Relaxed structures: Ga3AlN2P2

A uniaxial stress strained Ga3AlN2P2 along [010]. Positive strain is tensile. Indices refer to the conventional cell of the ordered crystal (Cm). The atoms and the rest of the lattice relaxed, so that the only stress is the imposed one.

Ga3AlN2P2 (Cm), relaxed in r2SCAN (our DFT code):
{"group": "Cm", "cell": {"a": 12.851, "b": 3.504, "c": 6.077, "beta": 117.11}, "sites": [["Al", "2a", 0.2458, 0.5, 0.0513], ["Ga", "2a", 0.0199, 0, 0.7213], ["Ga", "2a", 0.2515, 0, 0.6131], ["Ga", "2a", 0.482, 0, 0.1142], ["N", "2a", 0.0755, 0.5, 0.9108], ["N", "2a", 0.3, 0, 0.9709], ["P", "2a", 0.0537, 0, 0.3776], ["P", "2a", 0.3214, 0.5, 0.4909]]}

Ga3AlN2P2 (Cm), relaxed in PBEsol (our DFT code):
{"group": "Cm", "cell": {"a": 12.802, "b": 3.5, "c": 6.07, "beta": 116.96}, "sites": [["Al", "2a", 0.2467, 0.5, 0.0513], ["Ga", "2a", 0.0205, 0, 0.7238], ["Ga", "2a", 0.251, 0, 0.6123], ["Ga", "2a", 0.4815, 0, 0.1129], ["N", "2a", 0.0757, 0.5, 0.9118], ["N", "2a", 0.3002, 0, 0.9705], ["P", "2a", 0.0527, 0, 0.377], ["P", "2a", 0.3217, 0.5, 0.4905]]}

Ga3AlN2P2 (Cm), relaxed in HSE06 (our DFT code):
{"group": "Cm", "cell": {"a": 12.84, "b": 3.503, "c": 6.088, "beta": 117.09}, "sites": [["Al", "2a", 0.2459, 0.5, 0.0513], ["Ga", "2a", 0.0206, 0, 0.7228], ["Ga", "2a", 0.2515, 0, 0.6134], ["Ga", "2a", 0.4817, 0, 0.1135], ["N", "2a", 0.0754, 0.5, 0.911], ["N", "2a", 0.3, 0, 0.9702], ["P", "2a", 0.0533, 0, 0.3776], ["P", "2a", 0.3216, 0.5, 0.4902]]}

Ga3AlN2P2 (Cm), relaxed in AM05 (SIESTA):
{"group": "Cm", "cell": {"a": 12.875, "b": 3.518, "c": 6.101, "beta": 117.05}, "sites": [["Al", "2a", 0.2469, 0.5, 0.0522], ["Ga", "2a", 0.02, 0, 0.7221], ["Ga", "2a", 0.251, 0, 0.6126], ["Ga", "2a", 0.4821, 0, 0.1132], ["N", "2a", 0.0756, 0.5, 0.9112], ["N", "2a", 0.3002, 0, 0.9714], ["P", "2a", 0.0528, 0, 0.3772], ["P", "2a", 0.3213, 0.5, 0.4901]]}

Ga3AlN2P2 (Cm), -0.75% uniaxial strain along [010], relaxed in r2SCAN (our DFT code):
{"group": "Cm", "cell": {"a": 12.871, "b": 3.477, "c": 6.092, "beta": 117.16}, "sites": [["Al", "2a", 0.2459, 0.5, 0.0512], ["Ga", "2a", 0.0196, 0, 0.721], ["Ga", "2a", 0.2514, 0, 0.613], ["Ga", "2a", 0.4821, 0, 0.114], ["N", "2a", 0.0755, 0.5, 0.9116], ["N", "2a", 0.3002, 0, 0.9703], ["P", "2a", 0.0539, 0, 0.3791], ["P", "2a", 0.3215, 0.5, 0.4898]]}

Ga3AlN2P2 (Cm), -0.75% uniaxial strain along [010], relaxed in PBEsol (our DFT code):
{"group": "Cm", "cell": {"a": 12.826, "b": 3.474, "c": 6.086, "beta": 117.02}, "sites": [["Al", "2a", 0.2534, 0, 0.9489], ["Ga", "2a", 0.0185, 0.5, 0.8873], ["Ga", "2a", 0.2492, 0.5, 0.3877], ["Ga", "2a", 0.4798, 0.5, 0.2766], ["N", "2a", 0.1997, 0.5, 0.0302], ["N", "2a", 0.4243, 0, 0.0873], ["P", "2a", 0.1781, 0, 0.5108], ["P", "2a", 0.447, 0.5, 0.6212]]}

Ga3AlN2P2 (Cm), -0.75% uniaxial strain along [010], relaxed in HSE06 (our DFT code):
{"group": "Cm", "cell": {"a": 12.86, "b": 3.477, "c": 6.102, "beta": 117.14}, "sites": [["Al", "2a", 0.2541, 0, 0.9488], ["Ga", "2a", 0.0182, 0.5, 0.8867], ["Ga", "2a", 0.2486, 0.5, 0.3867], ["Ga", "2a", 0.4797, 0.5, 0.2775], ["N", "2a", 0.1999, 0.5, 0.0304], ["N", "2a", 0.4246, 0, 0.0882], ["P", "2a", 0.1783, 0, 0.5109], ["P", "2a", 0.4465, 0.5, 0.621]]}

Ga3AlN2P2 (Cm), -0.75% uniaxial strain along [010], relaxed in AM05 (SIESTA):
{"group": "Cm", "cell": {"a": 12.896, "b": 3.492, "c": 6.116, "beta": 117.1}, "sites": [["Al", "2a", 0.2532, 0, 0.948], ["Ga", "2a", 0.0179, 0.5, 0.887], ["Ga", "2a", 0.2491, 0.5, 0.3874], ["Ga", "2a", 0.4803, 0.5, 0.2781], ["N", "2a", 0.1996, 0.5, 0.0293], ["N", "2a", 0.4243, 0, 0.0879], ["P", "2a", 0.1786, 0, 0.5111], ["P", "2a", 0.447, 0.5, 0.6212]]}

Ga3AlN2P2 (Cm), +0.75% uniaxial strain along [010], relaxed in r2SCAN (our DFT code):
{"group": "Cm", "cell": {"a": 12.831, "b": 3.53, "c": 6.063, "beta": 117.05}, "sites": [["Al", "2a", 0.2542, 0, 0.9486], ["Ga", "2a", 0.018, 0.5, 0.8857], ["Ga", "2a", 0.2483, 0.5, 0.3869], ["Ga", "2a", 0.4797, 0.5, 0.2784], ["N", "2a", 0.2001, 0.5, 0.0285], ["N", "2a", 0.4246, 0, 0.09], ["P", "2a", 0.1787, 0, 0.508], ["P", "2a", 0.4464, 0.5, 0.6238]]}

Ga3AlN2P2 (Cm), +0.75% uniaxial strain along [010], relaxed in PBEsol (our DFT code):
{"group": "Cm", "cell": {"a": 12.78, "b": 3.527, "c": 6.055, "beta": 116.9}, "sites": [["Al", "2a", 0.2467, 0.5, 0.0514], ["Ga", "2a", 0.0209, 0, 0.7241], ["Ga", "2a", 0.2511, 0, 0.6123], ["Ga", "2a", 0.4815, 0, 0.113], ["N", "2a", 0.0756, 0.5, 0.9109], ["N", "2a", 0.3, 0, 0.9712], ["P", "2a", 0.0525, 0, 0.3755], ["P", "2a", 0.3216, 0.5, 0.4916]]}

Ga3AlN2P2 (Cm), +0.75% uniaxial strain along [010], relaxed in HSE06 (our DFT code):
{"group": "Cm", "cell": {"a": 12.819, "b": 3.53, "c": 6.073, "beta": 117.04}, "sites": [["Al", "2a", 0.2541, 0, 0.9486], ["Ga", "2a", 0.0183, 0.5, 0.8864], ["Ga", "2a", 0.2483, 0.5, 0.3865], ["Ga", "2a", 0.4791, 0.5, 0.277], ["N", "2a", 0.2001, 0.5, 0.0292], ["N", "2a", 0.4247, 0, 0.0898], ["P", "2a", 0.1785, 0, 0.5087], ["P", "2a", 0.4468, 0.5, 0.6239]]}

Ga3AlN2P2 (Cm), +0.75% uniaxial strain along [010], relaxed in AM05 (SIESTA):
{"group": "Cm", "cell": {"a": 12.853, "b": 3.544, "c": 6.086, "beta": 116.99}, "sites": [["Al", "2a", 0.2468, 0.5, 0.0523], ["Ga", "2a", 0.0203, 0, 0.7223], ["Ga", "2a", 0.2512, 0, 0.6127], ["Ga", "2a", 0.4821, 0, 0.1134], ["N", "2a", 0.0755, 0.5, 0.9103], ["N", "2a", 0.3001, 0, 0.9721], ["P", "2a", 0.0527, 0, 0.3757], ["P", "2a", 0.3212, 0.5, 0.4912]]}

Ga3AlN2P2 (Cm), +1.5% uniaxial strain along [010], relaxed in r2SCAN (our DFT code):
{"group": "Cm", "cell": {"a": 12.81, "b": 3.556, "c": 6.049, "beta": 117.0}, "sites": [["Al", "2a", 0.2458, 0.5, 0.0515], ["Ga", "2a", 0.0206, 0, 0.7218], ["Ga", "2a", 0.2519, 0, 0.6132], ["Ga", "2a", 0.482, 0, 0.1144], ["N", "2a", 0.0753, 0.5, 0.9092], ["N", "2a", 0.2998, 0, 0.9721], ["P", "2a", 0.0534, 0, 0.3747], ["P", "2a", 0.3212, 0.5, 0.493]]}

Ga3AlN2P2 (Cm), +1.5% uniaxial strain along [010], relaxed in PBEsol (our DFT code):
{"group": "Cm", "cell": {"a": 12.757, "b": 3.553, "c": 6.04, "beta": 116.84}, "sites": [["Al", "2a", 0.2467, 0.5, 0.0515], ["Ga", "2a", 0.0212, 0, 0.7244], ["Ga", "2a", 0.2513, 0, 0.6124], ["Ga", "2a", 0.4815, 0, 0.1131], ["N", "2a", 0.0756, 0.5, 0.9101], ["N", "2a", 0.2999, 0, 0.9719], ["P", "2a", 0.0524, 0, 0.3739], ["P", "2a", 0.3215, 0.5, 0.4928]]}

Ga3AlN2P2 (Cm), +1.5% uniaxial strain along [010], relaxed in HSE06 (our DFT code):
{"group": "Cm", "cell": {"a": 12.798, "b": 3.556, "c": 6.059, "beta": 116.99}, "sites": [["Al", "2a", 0.2541, 0, 0.9485], ["Ga", "2a", 0.0183, 0.5, 0.8863], ["Ga", "2a", 0.2481, 0.5, 0.3865], ["Ga", "2a", 0.4788, 0.5, 0.2767], ["N", "2a", 0.2002, 0.5, 0.0286], ["N", "2a", 0.4248, 0, 0.0906], ["P", "2a", 0.1786, 0, 0.5075], ["P", "2a", 0.447, 0.5, 0.6254]]}

Ga3AlN2P2 (Cm), +1.5% uniaxial strain along [010], relaxed in AM05 (SIESTA):
{"group": "Cm", "cell": {"a": 12.83, "b": 3.571, "c": 6.072, "beta": 116.92}, "sites": [["Al", "2a", 0.2468, 0.5, 0.0525], ["Ga", "2a", 0.0207, 0, 0.7225], ["Ga", "2a", 0.2514, 0, 0.6129], ["Ga", "2a", 0.4821, 0, 0.1135], ["N", "2a", 0.0754, 0.5, 0.9094], ["N", "2a", 0.2999, 0, 0.9728], ["P", "2a", 0.0526, 0, 0.3741], ["P", "2a", 0.3211, 0.5, 0.4923]]}

Ga3AlN2P2 (Cm), +1.5% uniaxial strain along [010], other dimensions held, relaxed in r2SCAN (our DFT code):
{"group": "Cm", "cell": {"a": 12.851, "b": 3.556, "c": 6.078, "beta": 117.1}, "sites": [["Al", "2a", 0.2457, 0.5, 0.0513], ["Ga", "2a", 0.0202, 0, 0.7212], ["Ga", "2a", 0.252, 0, 0.6136], ["Ga", "2a", 0.4823, 0, 0.1149], ["N", "2a", 0.0753, 0.5, 0.9093], ["N", "2a", 0.2999, 0, 0.9717], ["P", "2a", 0.0535, 0, 0.3755], ["P", "2a", 0.321, 0.5, 0.4925]]}

Ga3AlN2P2 (Cm), +1.5% uniaxial strain along [010], other dimensions held, relaxed in PBEsol (our DFT code):
{"group": "Cm", "cell": {"a": 12.802, "b": 3.553, "c": 6.07, "beta": 116.96}, "sites": [["Al", "2a", 0.2466, 0.5, 0.0513], ["Ga", "2a", 0.0209, 0, 0.7237], ["Ga", "2a", 0.2514, 0, 0.6128], ["Ga", "2a", 0.4819, 0, 0.1136], ["N", "2a", 0.0755, 0.5, 0.9102], ["N", "2a", 0.3, 0, 0.9714], ["P", "2a", 0.0525, 0, 0.3748], ["P", "2a", 0.3213, 0.5, 0.4922]]}

Ga3AlN2P2 (Cm), +1.5% uniaxial strain along [010], other dimensions held, relaxed in HSE06 (our DFT code):
{"group": "Cm", "cell": {"a": 12.84, "b": 3.556, "c": 6.088, "beta": 117.09}, "sites": [["Al", "2a", 0.2542, 0, 0.9487], ["Ga", "2a", 0.018, 0.5, 0.8858], ["Ga", "2a", 0.248, 0.5, 0.3861], ["Ga", "2a", 0.4791, 0.5, 0.2774], ["N", "2a", 0.2001, 0.5, 0.029], ["N", "2a", 0.4248, 0, 0.0905], ["P", "2a", 0.1789, 0, 0.5081], ["P", "2a", 0.4469, 0.5, 0.6245]]}

Ga3AlN2P2 (Cm), +1.5% uniaxial strain along [010], other dimensions held, relaxed in AM05 (SIESTA):
{"group": "Cm", "cell": {"a": 12.875, "b": 3.571, "c": 6.101, "beta": 117.05}, "sites": [["Al", "2a", 0.2467, 0.5, 0.0523], ["Ga", "2a", 0.0203, 0, 0.7218], ["Ga", "2a", 0.2516, 0, 0.6133], ["Ga", "2a", 0.4824, 0, 0.114], ["N", "2a", 0.0753, 0.5, 0.9096], ["N", "2a", 0.3001, 0, 0.9723], ["P", "2a", 0.0527, 0, 0.3751], ["P", "2a", 0.3208, 0.5, 0.4917]]}
